Relaxed structures: TiNbMo2

In TiNbMo2, every Ti atom was replaced by Ta or W. Each began in the structure of TiNbMo2, and the atoms and the lattice relaxed within its symmetry.

TiNbMo2 (Imm2), relaxed in PBEsol (VASP):
{"group": "Imm2", "cell": {"a": 3.157, "b": 4.418, "c": 9.106}, "sites": [["Mo", "2a", 0, 0, 0.2419], ["Mo", "2b", 0, 0.5, 0.506], ["Nb", "2a", 0, 0, 0.7576], ["Ti", "2b", 0, 0.5, 0.9946]]}

TiNbMo2 (Imm2), relaxed in RPBE (SIESTA):
{"group": "Imm2", "cell": {"a": 3.215, "b": 4.508, "c": 9.273}, "sites": [["Mo", "2a", 0, 0, 0.2409], ["Mo", "2b", 0, 0.5, 0.5066], ["Nb", "2a", 0, 0, 0.7584], ["Ti", "2b", 0, 0.5, 0.9942]]}

WNbMo2 (Imm2), relaxed in RPBE (SIESTA):
{"group": "Imm2", "cell": {"a": 3.214, "b": 4.545, "c": 9.124}, "sites": [["Mo", "2a", 0, 0, 0.2497], ["Mo", "2b", 0, 0.5, 0.5029], ["Nb", "2a", 0, 0, 0.7509], ["W", "2b", 0, 0.5, 0.9966]]}

WNbMo2 (Imm2), held on the lattice of TiNbMo2, relaxed in PBEsol (VASP):
{"group": "Imm2", "cell": {"a": 3.157, "b": 4.418, "c": 9.106}, "sites": [["Mo", "2a", 0, 0, 0.2497], ["Mo", "2b", 0, 0.5, 0.5024], ["Nb", "2a", 0, 0, 0.7508], ["W", "2b", 0, 0.5, 0.997]]}
